Relaxed structures: CuAl3

Films of CuAl3 with (10-10) faces were cut to different thicknesses. Each has the bulk's composition, and bare surfaces. The in-plane lattice was held at the bulk's, and all atoms relaxed.

The (10-10) surface of CuAl3 (P-3m1), 7.3 Å film, relaxed in PBEsol (Quantum ESPRESSO):
12
Lattice="2.7794 0 0 0 8.7889 0 0 0 19.456" pbc="T T F"
Al 1.39 5.278 7.295
Al 0 7.616 7.277
Al 0 2.88 7.436
Cu 1.39 0.84 7.647
Al 1.39 6.727 9.601
Cu 0 0 9.728
Al 0 4.394 9.728
Al 1.39 2.062 9.855
Cu 1.39 7.949 11.809
Al 0 5.909 12.02
Al 0 1.173 12.179
Al 1.39 3.51 12.161

The (10-10) surface of CuAl3 (P-3m1), 9.7 Å film, relaxed in PBEsol (Quantum ESPRESSO):
16
Lattice="2.7794 0 0 0 8.7889 0 0 0 21.877" pbc="T T F"
Al 0 3.318 7.321
Al 1.39 5.691 7.266
Al 0 8.052 7.356
Cu 1.39 1.279 7.679
Al 0 4.829 9.666
Al 1.39 7.141 9.729
Cu 0 0.427 9.842
Al 1.39 2.523 9.84
Al 0 6.266 12.037
Cu 1.39 8.362 12.035
Al 0 1.648 12.148
Al 1.39 3.96 12.211
Cu 0 7.51 14.198
Al 1.39 0.737 14.521
Al 0 3.098 14.611
Al 1.39 5.471 14.556
